Relaxed structures: GaAlO3

Films of GaAlO3 with (11-20) faces were cut to different thicknesses. Each has the bulk's composition, and bare surfaces. The in-plane lattice was held at the bulk's, and all atoms relaxed.

The (11-20) surface of GaAlO3 (R-3), 4.9 Å film, relaxed in PBE (VASP):
20
Lattice="7.2396 0 0 -0.5196 5.2742 0 0 0 17.3921" pbc="T T F"
O 1.552 2.555 6.568
O 3.923 4.577 6.742
O 6.456 0.81 6.836
Ga 4.567 1.11 7.392
Al 0.866 1.246 7.532
Ga 2.269 3.94 7.489
Al 5.663 4.413 7.549
O 0.226 4.552 8.026
O 2.785 0.775 8.114
O 5.137 2.747 8.201
O 4.943 5.164 9.191
O 0.575 1.863 9.278
O 2.614 3.359 9.367
Al 4.418 3.499 9.843
Al 2.494 1.391 9.86
Ga 0.571 3.971 9.903
Ga 6.033 1.527 10
O 4.144 1.827 10.556
O 6.157 3.335 10.65
O 1.808 0.082 10.824

The (11-20) surface of GaAlO3 (R-3), 7.4 Å film, relaxed in PBE (VASP):
30
Lattice="7.2396 0 0 -0.5196 5.2742 0 0 0 19.8581" pbc="T T F"
O 1.54 2.516 6.486
O 3.882 4.668 6.687
O 6.44 0.84 6.825
Ga 2.325 3.885 7.34
Al 0.868 1.219 7.485
Ga 4.56 1.154 7.537
Al 5.611 4.442 7.516
O 0.218 4.541 7.957
O 2.754 0.863 8.206
O 5.078 2.836 8.263
O 4.913 5.258 9.105
O 0.528 1.852 9.222
O 2.586 3.418 9.25
Ga 0.621 3.833 9.7
Al 2.388 1.586 9.902
Al 4.332 3.688 9.956
Ga 6.099 1.441 10.158
O 4.134 1.856 10.608
O 6.192 3.422 10.636
O 1.807 0.016 10.754
O 1.642 2.438 11.595
O 3.966 4.411 11.652
O 6.502 0.733 11.901
Al 1.109 0.833 12.342
Ga 2.16 4.12 12.322
Al 5.852 4.055 12.373
Ga 4.395 1.389 12.518
O 0.28 4.435 13.033
O 2.838 0.606 13.171
O 5.18 2.759 13.372

The (11-20) surface of GaAlO3 (R-3), 9.9 Å film, relaxed in PBE (VASP):
40
Lattice="7.2396 0 0 -0.5196 5.2742 0 0 0 22.3242" pbc="T T F"
O 1.497 2.496 6.443
O 3.875 4.588 6.715
O 6.433 0.785 6.818
Ga 2.277 3.842 7.339
Ga 4.541 1.091 7.523
Al 0.866 1.201 7.467
Al 5.633 4.4 7.546
O 0.238 4.534 8.009
O 2.747 0.894 8.198
O 5.131 2.773 8.313
O 4.89 5.249 9.088
O 0.538 1.882 9.171
O 2.596 3.446 9.235
Ga 0.67 3.876 9.823
Al 2.35 1.605 9.904
Ga 6.094 1.535 9.992
Al 4.313 3.695 9.95
O 4.108 1.872 10.6
O 6.162 3.473 10.673
O 1.795 0.085 10.852
O 1.565 2.552 11.473
O 6.491 0.766 11.724
O 3.918 4.438 11.652
Ga 4.506 1.102 12.332
Al 1.01 1.032 12.42
Al 5.767 4.216 12.374
Ga 2.171 4.036 12.501
O 0.245 4.465 13.089
O 2.822 0.755 13.153
O 5.19 2.662 13.236
O 4.949 5.138 14.011
O 0.613 1.743 14.126
O 2.602 3.377 14.315
Ga 6.058 1.546 14.801
Al 4.447 3.512 14.778
Al 2.494 1.436 14.857
Ga 0.563 4.07 14.985
O 4.167 1.852 15.506
O 6.205 3.323 15.61
O 1.863 0.141 15.881
